Monoclinic Ru2Ni6GeSi3 from first principles

This crystal was modelled from Pt2Ni6GeSi3 (Pm; itself made from Ni2Si by substitution) by replacing Pt by Ru.

Method
PBEsol: plane-wave DFT, gave the structure
SevenNet-l3i5: machine-learned potential, relaxed for itself

Computing times, on virtual CPUs of a shared Intel Xeon (Granite Rapids) server
Method | k-points | One run
PBEsol | 6×8×4 | 2.3 min on 2 CPUs
SevenNet-l3i5 | n/a | under 1 s on 1 CPU
One run is the wall time to compute the 12-atom cell from scratch, at fixed geometry with those k-points, plus any analysis of its bands, orbitals and charges, which differs between methods.

The properties listed below are for a state with no moment on Ni. The density of states is a broadened average over interpolated bands, and can be 20% or more from the value at the Fermi level itself.

Structure
The crystal is monoclinic (Pm). Its primitive cell in extended XYZ format, in Å:
12
Lattice="5.0995 0 -0.0349 0 -3.7161 0 0.0507 0 -7.2736" pbc="T T T"
Si 3.654 -1.858 -4.536
Si 3.997 0 -0.807
Si 1.155 -1.858 -6.501
Ni 2.371 0 -5.207
Ni 2.779 -1.858 -1.988
Ni 0.234 -1.858 -1.453
Ni 1.708 0 -0.469
Ni 3.369 -1.858 -6.834
Ni 0.913 -1.858 -4.159
Ge 1.559 0 -2.848
Ru 4.944 0 -5.852
Ru 4.218 0 -3.196

Properties
Property | Method and value
Formation energy (eV/atom) | PBEsol gives −0.497, SevenNet-l3i5 gives −0.461
Volume per atom (Å³) | PBEsol gives 11.49, SevenNet-l3i5 gives 11.99
Bulk modulus (GPa) | SevenNet-l3i5 gives 185
Density of states within 0.4 eV of E_F (states/eV per atom) | PBEsol gives 0.63

It has no band gap in PBEsol, and the states at the Fermi level are mainly Ni d and Ru d.

Stability
At 0 K, SevenNet-l3i5 finds no imaginary vibration in a supercell of 48 atoms.